Relaxed structures: Nb3Ge

In Nb3Ge, one Nb atom in 24 was replaced by Li or Ni. All runs used one cell of 32 atoms, in which the atoms and the lattice relaxed.

Nb3Ge (Pm-3n), relaxed in SOGGA (VASP):
{"group": "Pm-3n", "cell": {"a": 5.09}, "sites": [["Ge", "2a", 0, 0, 0], ["Nb", "6d", 0, 0.25, 0.5]]}

Li substituting for Nb in Nb3Ge (Pm-3n), 1 in 24, relaxed in r2SCAN (our DFT code):
{"group": "I-4m2", "cell": {"a": 10.27, "c": 10.293}, "sites": [["Ge", "8i", 0, 0.2487, 0.3746], ["Ge", "8i", 0, 0.2493, 0.8781], ["Li", "2d", 0, 0.5, 0.75], ["Nb", "2a", 0, 0, 0], ["Nb", "2b", 0, 0, 0.5], ["Nb", "2c", 0, 0.5, 0.25], ["Nb", "4e", 0, 0, 0.2477], ["Nb", "4f", 0, 0.5, 0.0038], ["Nb", "16j", 0.1245, 0.2484, 0.6221], ["Nb", "16j", 0.1269, 0.2492, 0.1263]]}

Li substituting for Nb in Nb3Ge (Pm-3n), 1 in 24, relaxed in PBEsol (our DFT code):
{"group": "I-4m2", "cell": {"a": 10.188, "c": 10.205}, "sites": [["Ge", "8i", 0, 0.2488, 0.3746], ["Ge", "8i", 0, 0.2495, 0.8779], ["Li", "2d", 0, 0.5, 0.75], ["Nb", "2a", 0, 0, 0], ["Nb", "2b", 0, 0, 0.5], ["Nb", "2c", 0, 0.5, 0.25], ["Nb", "4e", 0, 0, 0.2475], ["Nb", "4f", 0, 0.5, 0.0036], ["Nb", "16j", 0.1241, 0.2489, 0.6227], ["Nb", "16j", 0.1266, 0.2492, 0.126]]}

Li substituting for Nb in Nb3Ge (Pm-3n), 1 in 24, relaxed in SOGGA (VASP):
{"group": "I-4m2", "cell": {"a": 10.159, "c": 10.174}, "sites": [["Ge", "8i", 0, 0.2488, 0.3746], ["Ge", "8i", 0, 0.2492, 0.8779], ["Li", "2d", 0, 0.5, 0.75], ["Nb", "2a", 0, 0, 0], ["Nb", "2b", 0, 0, 0.5], ["Nb", "2c", 0, 0.5, 0.25], ["Nb", "4e", 0, 0, 0.2477], ["Nb", "4f", 0, 0.5, 0.0032], ["Nb", "16j", 0.1241, 0.2488, 0.6229], ["Nb", "16j", 0.1266, 0.2493, 0.1258]]}

Li substituting for Nb in Nb3Ge (Pm-3n), 1 in 24, relaxed in HSE06 (our DFT code):
{"group": "I-4m2", "cell": {"a": 10.237, "c": 10.249}, "sites": [["Ge", "8i", 0, 0.248, 0.3751], ["Ge", "8i", 0, 0.2484, 0.8792], ["Li", "2d", 0, 0.5, 0.75], ["Nb", "2a", 0, 0, 0], ["Nb", "2b", 0, 0, 0.5], ["Nb", "2c", 0, 0.5, 0.25], ["Nb", "4e", 0, 0, 0.2478], ["Nb", "4f", 0, 0.5, 0.0054], ["Nb", "16j", 0.1252, 0.2483, 0.6214], ["Nb", "16j", 0.1277, 0.2493, 0.1271]]}

Li substituting for Nb in Nb3Ge (Pm-3n), 1 in 24, relaxed in HISS (our DFT code):
{"group": "I-4m2", "cell": {"a": 10.228, "c": 10.221}, "sites": [["Ge", "8i", 0, 0.2477, 0.8792], ["Ge", "8i", 0, 0.248, 0.3755], ["Li", "2d", 0, 0.5, 0.75], ["Nb", "2a", 0, 0, 0], ["Nb", "2b", 0, 0, 0.5], ["Nb", "2c", 0, 0.5, 0.25], ["Nb", "4e", 0, 0, 0.2486], ["Nb", "4f", 0, 0.5, 0.005], ["Nb", "16j", 0.1257, 0.2481, 0.6218], ["Nb", "16j", 0.1273, 0.2495, 0.1267]]}

Ni substituting for Nb in Nb3Ge (Pm-3n), 1 in 24, relaxed in r2SCAN (our DFT code):
{"group": "I-4m2", "cell": {"a": 10.25, "c": 10.246}, "sites": [["Ge", "8i", 0, 0.2483, 0.8776], ["Ge", "8i", 0, 0.2499, 0.3757], ["Nb", "2a", 0, 0, 0], ["Nb", "2b", 0, 0, 0.5], ["Nb", "2c", 0, 0.5, 0.25], ["Nb", "4e", 0, 0, 0.2483], ["Nb", "4f", 0, 0.5, 0.5031], ["Nb", "16j", 0.1244, 0.2507, 0.6258], ["Nb", "16j", 0.1265, 0.2503, 0.1244], ["Ni", "2d", 0, 0.5, 0.75]]}

Ni substituting for Nb in Nb3Ge (Pm-3n), 1 in 24, relaxed in PBEsol (our DFT code):
{"group": "I-4m2", "cell": {"a": 10.17, "c": 10.167}, "sites": [["Ge", "8i", 0, 0.2486, 0.8775], ["Ge", "8i", 0, 0.2496, 0.3755], ["Nb", "2a", 0, 0, 0], ["Nb", "2b", 0, 0, 0.5], ["Nb", "2c", 0, 0.5, 0.25], ["Nb", "4e", 0, 0, 0.2482], ["Nb", "4f", 0, 0.5, 0.5024], ["Nb", "16j", 0.1239, 0.251, 0.6261], ["Nb", "16j", 0.1262, 0.2502, 0.1244], ["Ni", "2d", 0, 0.5, 0.75]]}

Ni substituting for Nb in Nb3Ge (Pm-3n), 1 in 24, relaxed in SOGGA (VASP):
{"group": "I-4m2", "cell": {"a": 10.139, "c": 10.138}, "sites": [["Ge", "8i", 0, 0.2488, 0.8774], ["Ge", "8i", 0, 0.2496, 0.3755], ["Nb", "2a", 0, 0, 0], ["Nb", "2b", 0, 0, 0.5], ["Nb", "2c", 0, 0.5, 0.25], ["Nb", "4e", 0, 0, 0.2482], ["Nb", "4f", 0, 0.5, 0.5023], ["Nb", "16j", 0.1239, 0.2509, 0.626], ["Nb", "16j", 0.1262, 0.2502, 0.1244], ["Ni", "2d", 0, 0.5, 0.75]]}

Ni substituting for Nb in Nb3Ge (Pm-3n), 1 in 24, relaxed in HSE06 (our DFT code):
{"group": "I-4m2", "cell": {"a": 10.221, "c": 10.196}, "sites": [["Ge", "8i", 0, 0.2482, 0.8779], ["Ge", "8i", 0, 0.2499, 0.376], ["Nb", "2a", 0, 0, 0], ["Nb", "2b", 0, 0, 0.5], ["Nb", "2c", 0, 0.5, 0.25], ["Nb", "4e", 0, 0, 0.2481], ["Nb", "4f", 0, 0.5, 0.5023], ["Nb", "16j", 0.1253, 0.2499, 0.6252], ["Nb", "16j", 0.1274, 0.2505, 0.1247], ["Ni", "2d", 0, 0.5, 0.75]]}

Ni substituting for Nb in Nb3Ge (Pm-3n), 1 in 24, relaxed in HISS (our DFT code):
{"group": "I-4m2", "cell": {"a": 10.208, "c": 10.177}, "sites": [["Ge", "8i", 0, 0.2478, 0.8779], ["Ge", "8i", 0, 0.2502, 0.3763], ["Nb", "2a", 0, 0, 0], ["Nb", "2b", 0, 0, 0.5], ["Nb", "2c", 0, 0.5, 0.25], ["Nb", "4e", 0, 0, 0.2484], ["Nb", "4f", 0, 0.5, 0.5032], ["Nb", "16j", 0.1257, 0.2497, 0.6253], ["Nb", "16j", 0.127, 0.2506, 0.1246], ["Ni", "2d", 0, 0.5, 0.75]]}
